Relaxed structures: Sr2PdNi3As4

The amount of Sb in Sr2PdNi3As4 was varied, by putting it in place of one As atom (site 3 of 3) in cells of 50, 20 and 10 atoms. In each cell the atoms and the lattice relaxed.

Sr2PdNi3As4 (P-4m2), relaxed in optB86b-vdW (VASP):
{"group": "P-4m2", "cell": {"a": 4.288, "c": 9.722}, "sites": [["As", "1c", 0.5, 0.5, 0.5], ["As", "1d", 0, 0, 0.5], ["As", "2g", 0, 0.5, 0.8619], ["Ni", "1a", 0, 0, 0], ["Ni", "2g", 0, 0.5, 0.615], ["Pd", "1b", 0.5, 0.5, 0], ["Sr", "2g", 0, 0.5, 0.2516]]}

Sr2PdNi3As4 (P-4m2), relaxed in r2SCAN+rVV10 (our DFT code):
{"group": "P-4m2", "cell": {"a": 4.266, "c": 9.662}, "sites": [["As", "1c", 0.5, 0.5, 0.5], ["As", "1d", 0, 0, 0.5], ["As", "2g", 0, 0.5, 0.8619], ["Ni", "1a", 0, 0, 0], ["Ni", "2g", 0, 0.5, 0.6131], ["Pd", "1b", 0.5, 0.5, 0], ["Sr", "2g", 0, 0.5, 0.2526]]}

Sr2PdNi3As4 (P-4m2), relaxed in HSE06 (our DFT code):
{"group": "P-4m2", "cell": {"a": 4.276, "c": 9.68}, "sites": [["As", "1c", 0.5, 0.5, 0.5], ["As", "1d", 0, 0, 0.5], ["As", "2g", 0, 0.5, 0.8661], ["Ni", "1a", 0, 0, 0], ["Ni", "2g", 0, 0.5, 0.6121], ["Pd", "1b", 0.5, 0.5, 0], ["Sr", "2g", 0, 0.5, 0.252]]}

Sb substituting for As (site 3 of 3) in Sr2PdNi3As4 (P-4m2), 5% Sb, relaxed in r2SCAN (our DFT code):
50
Lattice="4.3058 8.6029 0 -8.6111 4.3012 0 0 0 9.7176" pbc="T T T"
Pd -2.384 2.169 0.064
Ni 0.017 4.546 0.069
Pd -6.227 6.434 0.064
Ni -4.322 12.66 0.069
As -6.492 4.28 1.329
As -2.119 4.323 1.329
As 2.136 4.296 1.333
As 2.17 8.609 1.333
As -2.153 8.603 1.369
Sr 0 2.151 2.426
Sr -4.324 2.16 2.482
Sr -4.287 6.443 2.482
Sr 0.013 6.476 2.481
Sr -4.318 10.729 2.481
Ni -6.467 4.297 3.767
Ni -2.144 4.306 3.767
Ni 2.151 4.299 3.77
Ni -2.153 8.603 3.771
Ni 2.155 8.605 3.77
As -2.155 2.156 4.849
As -4.305 4.301 4.847
As -6.456 6.447 4.849
As 0.006 4.304 4.853
As -2.142 6.451 4.851
As 2.153 6.452 4.86
As -4.31 8.598 4.851
As 0.005 8.608 4.851
As 4.299 8.6 4.853
As -2.163 10.755 4.851
Ni -4.312 2.153 5.928
Ni 0 2.151 5.898
Ni -4.299 6.45 5.928
Ni 0.003 6.455 5.943
Ni -4.308 10.75 5.943
Sr -6.448 4.286 7.248
Sr -2.163 4.317 7.248
Sr -2.153 8.603 7.223
Sr -6.437 8.613 7.256
Sr 2.132 8.593 7.256
As -4.246 6.438 8.332
As -0.059 10.767 8.332
As 0.011 6.498 8.361
As -4.316 10.707 8.361
Sb 0 2.151 8.519
Ni -4.305 4.301 9.684
Pd -2.12 6.498 9.711
Pd 2.153 6.452 9.713
Ni -4.225 8.553 9.699
Ni -0.08 8.652 9.699
Pd -2.185 10.707 9.711

Sb substituting for As (site 3 of 3) in Sr2PdNi3As4 (P-4m2), 5% Sb, relaxed in PBEsol (our DFT code):
50
Lattice="4.259 8.5108 0 -8.5174 4.2551 0 0 0 9.6582" pbc="T T T"
Pd -2.359 2.146 0.064
Ni 0.02 4.491 0.067
Pd -6.158 6.364 0.064
Ni -4.278 12.53 0.067
As -6.419 4.233 1.32
As 2.121 4.25 1.323
As -2.098 4.277 1.32
As 2.138 8.516 1.323
As -2.129 8.511 1.362
Sr 0 2.128 2.411
Sr -4.238 6.374 2.471
Sr 0.011 6.404 2.466
Sr -4.269 10.617 2.466
Sr -0.02 10.647 2.471
Ni -6.396 4.252 3.719
Ni -2.121 4.258 3.719
Ni 2.129 4.253 3.721
Ni -2.129 8.511 3.73
Ni 2.13 8.513 3.721
As -2.13 2.133 4.819
As -4.259 4.255 4.818
As 0.006 4.258 4.823
As -6.387 6.378 4.819
As -2.119 6.38 4.822
As 2.13 6.383 4.828
As -4.263 8.507 4.821
As 0.005 8.514 4.821
As 4.253 8.509 4.823
As -2.139 10.641 4.822
Ni -4.264 2.129 5.912
Ni 0 2.128 5.89
Ni -4.253 6.381 5.912
Ni 0.003 6.386 5.927
Ni -4.261 10.635 5.927
Sr -6.379 4.241 7.203
Sr -2.138 4.269 7.203
Sr -6.369 8.519 7.209
Sr -2.129 8.511 7.179
Sr 2.111 8.503 7.209
As -4.196 6.37 8.28
As 0.011 6.432 8.307
As -4.27 10.589 8.307
As -0.062 10.651 8.28
Sb 0 2.128 8.475
Ni -4.259 4.255 9.63
Ni -4.194 8.471 9.644
Ni -0.065 8.55 9.644
Pd -2.099 6.426 9.652
Pd 2.13 6.383 9.652
Pd -2.159 10.595 9.652

Sb substituting for As (site 3 of 3) in Sr2PdNi3As4 (P-4m2), 5% Sb, relaxed in r2SCAN+rVV10 (our DFT code):
50
Lattice="4.2855 8.563 0 -8.5708 4.2814 0 0 0 9.6805" pbc="T T T"
Pd -2.372 2.158 0.063
Ni 0.017 4.519 0.067
Pd -6.199 6.405 0.063
Ni -4.302 12.607 0.067
As -6.46 4.26 1.326
As -2.111 4.303 1.326
As 2.128 4.276 1.331
As 2.158 8.568 1.331
As -2.143 8.563 1.367
Sr 0 2.141 2.417
Sr -4.304 2.15 2.474
Sr -4.267 6.413 2.474
Sr 0.012 6.445 2.471
Sr -4.297 10.681 2.471
Ni -6.436 4.278 3.747
Ni -2.135 4.285 3.747
Ni 2.141 4.279 3.749
Ni 2.144 8.565 3.749
Ni -2.143 8.563 3.753
As -2.144 2.146 4.831
As -4.285 4.281 4.828
As 0.006 4.284 4.834
As -6.427 6.417 4.831
As -2.132 6.42 4.832
As 2.143 6.422 4.841
As -4.29 8.559 4.833
As 0.005 8.567 4.833
As 4.279 8.561 4.834
As -2.153 10.706 4.832
Ni -4.291 2.143 5.909
Ni 0 2.141 5.885
Ni -4.279 6.42 5.909
Ni 0.002 6.425 5.924
Ni -4.288 10.701 5.924
Sr -6.418 4.266 7.22
Sr -2.152 4.297 7.22
Sr -6.407 8.573 7.227
Sr -2.143 8.563 7.196
Sr 2.122 8.553 7.227
As -4.227 6.409 8.297
As 0.01 6.467 8.325
As -4.296 10.659 8.325
As -0.058 10.717 8.297
Sb 0 2.141 8.486
Ni -4.285 4.281 9.649
Pd 2.143 6.422 9.675
Pd -2.112 6.468 9.674
Ni -4.21 8.519 9.663
Ni -0.075 8.607 9.663
Pd -2.173 10.658 9.674

Sb substituting for As (site 3 of 3) in Sr2PdNi3As4 (P-4m2), 5% Sb, relaxed in HSE06 (our DFT code):
50
Lattice="4.2914 8.5653 0 -8.5827 4.2826 0 0 0 9.7175" pbc="T T T"
Pd -2.396 2.147 0.068
Ni 0.007 4.549 0.08
Pd -6.187 6.418 0.068
Ni -4.299 12.582 0.08
As -6.49 4.268 1.295
As -2.093 4.297 1.295
As 2.095 4.274 1.312
As 2.196 8.574 1.312
As -2.146 8.565 1.357
Sr 0 2.141 2.438
Sr -4.307 2.152 2.479
Sr -4.276 6.413 2.479
Sr 0.015 6.452 2.48
Sr -4.307 10.678 2.48
Ni -6.447 4.281 3.777
Ni -2.136 4.284 3.777
Ni 2.14 4.28 3.786
Ni -2.146 8.565 3.772
Ni 2.152 8.568 3.786
As -4.291 4.283 4.843
As -2.135 6.422 4.848
As -2.157 10.709 4.848
As -2.151 2.145 4.854
As 0.003 4.287 4.853
As -6.432 6.42 4.854
As 2.146 6.424 4.866
As -4.298 8.56 4.85
As 0.007 8.57 4.85
As 4.288 8.561 4.853
Ni -4.3 2.147 5.918
Ni 0 2.141 5.888
Ni -4.283 6.419 5.918
Ni 0.003 6.426 5.936
Ni -4.294 10.704 5.936
Sr -2.146 8.565 7.217
Sr -6.428 4.272 7.252
Sr -2.155 4.293 7.252
Sr -6.417 8.573 7.262
Sr 2.126 8.558 7.262
As -4.224 6.402 8.345
As -0.068 10.728 8.345
As 0.014 6.47 8.38
As -4.305 10.66 8.38
Sb 0 2.141 8.553
Ni -4.291 4.283 9.671
Pd 2.146 6.424 9.714
Pd -2.103 6.484 9.709
Ni -4.179 8.501 9.685
Ni -0.112 8.629 9.685
Pd -2.188 10.646 9.709

Sb substituting for As (site 3 of 3) in Sr2PdNi3As4 (P-4m2), 12.5% Sb, relaxed in r2SCAN (our DFT code):
20
Lattice="-4.3212 4.3189 0 -4.3212 -4.3189 0 4.3212 0 9.7817" pbc="T T T"
Ni -4.321 -4.18 0.046
Ni -4.321 -0.139 0.046
Pd -6.335 -2.159 0.051
Pd -2.307 -2.159 0.051
As -6.482 0 1.365
As -2.161 0 1.365
Sr -4.321 2.159 2.445
Sr -4.321 -2.159 2.54
Ni -6.482 0 3.794
Ni -2.161 0 3.794
As -2.149 -2.159 4.871
As -4.321 0.012 4.871
As 0 -0.012 4.871
As -2.172 2.159 4.871
Ni 0 -2.159 5.946
Ni 0 2.159 5.919
Sr -2.161 0 7.266
Sr 2.161 0 7.266
As 0 -2.159 8.355
Sb 0 2.159 8.521

Sb substituting for As (site 3 of 3) in Sr2PdNi3As4 (P-4m2), 12.5% Sb, relaxed in PBEsol (our DFT code):
20
Lattice="-4.2741 4.271 0 -4.2741 -4.271 0 4.2741 0 9.7248" pbc="T T T"
Ni -4.274 -4.138 0.049
Ni -4.274 -0.133 0.049
Pd -6.27 -2.135 0.052
Pd -2.278 -2.135 0.052
As -6.411 0 1.359
As -2.137 0 1.359
Sr -4.274 2.135 2.433
Sr -4.274 -2.135 2.525
Ni -6.411 0 3.747
Ni -2.137 0 3.747
As -2.126 -2.135 4.843
As -4.274 0.012 4.842
As 0 -0.012 4.842
As -2.148 2.135 4.843
Ni 0 -2.135 5.937
Ni 0 2.135 5.904
Sr -2.137 0 7.223
Sr 2.137 0 7.223
As 0 -2.135 8.308
Sb 0 2.135 8.462

Sb substituting for As (site 3 of 3) in Sr2PdNi3As4 (P-4m2), 12.5% Sb, relaxed in r2SCAN+rVV10 (our DFT code):
20
Lattice="-4.3014 4.2994 0 -4.3014 -4.2994 0 4.3014 0 9.7425" pbc="T T T"
Ni -4.301 -4.163 0.046
Ni -4.301 -0.136 0.046
Pd -6.307 -2.15 0.051
Pd -2.296 -2.15 0.051
As -6.452 0 1.362
As -2.151 0 1.362
Sr -4.301 2.15 2.436
Sr -4.301 -2.15 2.531
Ni -6.452 0 3.775
Ni -2.151 0 3.775
As -2.14 -2.15 4.852
As -4.301 0.012 4.851
As 0 -0.012 4.851
As -2.162 2.15 4.852
Ni 0 -2.15 5.926
Ni 0 2.15 5.9
Sr -2.151 0 7.236
Sr 2.151 0 7.236
As 0 -2.15 8.318
Sb 0 2.15 8.484

Sb substituting for As (site 3 of 3) in Sr2PdNi3As4 (P-4m2), 12.5% Sb, relaxed in HSE06 (our DFT code):
20
Lattice="-4.308 4.3065 0 -4.308 -4.3065 0 4.308 0 9.7658" pbc="T T T"
Ni -4.308 -4.172 0.05
Ni -4.308 -0.134 0.05
Pd -6.311 -2.153 0.05
Pd -2.305 -2.153 0.05
As -6.462 0 1.328
As -2.154 0 1.328
Sr -4.308 2.153 2.44
Sr -4.308 -2.153 2.539
Ni -6.462 0 3.809
Ni -2.154 0 3.809
As -2.142 -2.153 4.864
As -4.308 0.013 4.862
As 0 -0.013 4.862
As -2.166 2.153 4.864
Ni 0 -2.153 5.906
Ni 0 2.153 5.904
Sr -2.154 0 7.257
Sr 2.154 0 7.257
As 0 -2.153 8.343
Sb 0 2.153 8.554

Sb substituting for As (site 3 of 3) in Sr2PdNi3As4 (P-4m2), 25% Sb, relaxed in r2SCAN (our DFT code):
10
Lattice="4.3502 0 0 0 4.3527 0 0 0 9.8709" pbc="T T T"
Ni 0 0 0.11
Pd 2.175 2.176 0.113
As 2.175 0 1.411
Sr 0 2.176 2.525
Ni 2.175 0 3.834
As 0 0 4.892
As 2.175 2.176 4.89
Ni 0 2.176 5.92
Sr 2.175 0 7.277
Sb 0 2.176 8.512

Sb substituting for As (site 3 of 3) in Sr2PdNi3As4 (P-4m2), 25% Sb, relaxed in PBEsol (our DFT code):
10
Lattice="4.2979 0 0 0 4.2984 0 0 0 9.8269" pbc="T T T"
Ni 0 0 0.116
Pd 2.149 2.149 0.115
As 2.149 0 1.408
Sr 0 2.149 2.515
Ni 2.149 0 3.794
As 0 0 4.87
As 2.149 2.149 4.868
Ni 0 2.149 5.915
Sr 2.149 0 7.245
Sb 0 2.149 8.462

Sb substituting for As (site 3 of 3) in Sr2PdNi3As4 (P-4m2), 25% Sb, relaxed in optB86b-vdW (VASP):
10
Lattice="4.3516 0 0 0 4.353 0 0 0 9.8844" pbc="T T T"
Ni 0 0 0.113
Pd 2.176 2.177 0.11
As 2.176 0 1.413
Sr 0 2.177 2.52
Ni 2.176 0 3.818
As 0 0 4.9
As 2.176 2.177 4.898
Ni 0 2.177 5.95
Sr 2.176 0 7.301
Sb 0 2.177 8.514

Sb substituting for As (site 3 of 3) in Sr2PdNi3As4 (P-4m2), 25% Sb, relaxed in r2SCAN+rVV10 (our DFT code):
10
Lattice="4.3291 0 0 0 4.3317 0 0 0 9.8345" pbc="T T T"
Ni 0 0 0.11
Pd 2.165 2.166 0.113
As 2.165 0 1.409
Sr 0 2.166 2.516
Ni 2.165 0 3.815
As 0 0 4.875
As 2.165 2.166 4.872
Ni 0 2.166 5.903
Sr 2.165 0 7.25
Sb 0 2.166 8.476

Sb substituting for As (site 3 of 3) in Sr2PdNi3As4 (P-4m2), 25% Sb, relaxed in HSE06 (our DFT code):
10
Lattice="4.351 0 0 0 4.3482 0 0 0 9.8239" pbc="T T T"
Ni 0 0 0.109
Pd 2.176 2.174 0.113
As 2.176 0 1.359
Sr 0 2.174 2.51
Ni 2.176 0 3.828
As 0 0 4.869
As 2.176 2.174 4.87
Ni 0 2.174 5.882
Sr 2.176 0 7.253
Sb 0 2.174 8.503
